IrHf2TaO8 (Cmm2)

IrHf2TaO8 was modelled from TiHf2NbO8 (Cmm2; itself made from TiO2 by substitution) by replacing Ti by Ir, then replacing Nb by Ta.

Method
The geometry is from r2SCAN (VASP, 520 eV cutoff) under symmetry constraints. Single-point runs followed with the hybrid HSE06@PBE (GPAW). Values from LDA (VASP) follow a separate relaxation.

Computing times, on virtual CPUs of a shared server
Method | k-points | One run
r2SCAN (VASP) | 7×7×6 | not given
r2SCAN (GPAW) | 7×7×6 | 8 min on 8 CPUs
LDA (VASP) | 7×7×6 | not given
TPSS (VASP) | 7×7×6 | not given
HSE06@PBE (GPAW) | 4×4×3 | 5.1 min on 6 CPUs
One run is the wall time to compute the 12-atom cell from scratch, at fixed geometry with those k-points, plus any analysis of its bands, orbitals and charges, which differs between methods.

Spin-orbit coupling is left out of the properties listed below, though the crystal holds Ir.

Properties
Property | Method and value
Band gap (eV) | r2SCAN gives 1.11, HSE06@PBE gives 2.44, LDA gives 0.49
Formation energy (eV/atom) | r2SCAN gives −2.957, LDA gives −3.042
Volume per atom (Å³) | r2SCAN gives 11.94, LDA gives 11.61
Harmonic-mean electron mass (m_e) | r2SCAN gives 0.648
Harmonic-mean hole mass (m_e) | r2SCAN gives 1.84, LDA gives 1.52

In r2SCAN the gap is indirect; the valence edge is mainly Ir d and O p; the conduction edge is mainly Ta d and Ir d.

Stability
At 0 K, the machine-learned potential MACE-MPA-0 finds no imaginary vibration in a supercell of 48 atoms.

Structure
The crystal is orthorhombic (Cmm2). Its primitive cell in extended XYZ format, in Å:
12
Lattice="3.3729 0 -3.3818 -3.3729 0 -3.3818 0 6.2814 0" pbc="T T T"
O -1.293 1.63 -3.382
O 0 0.002 -5.432
O 0 0.002 -1.332
O 1.293 1.63 -3.382
O -1.312 4.643 -3.382
O 0 3.122 -5.377
O 0 3.122 -1.387
O 1.312 4.643 -3.382
Ir 0 4.689 0
Ta 0 3.197 -3.382
Hf 0 0.011 -3.382
Hf 0 1.574 0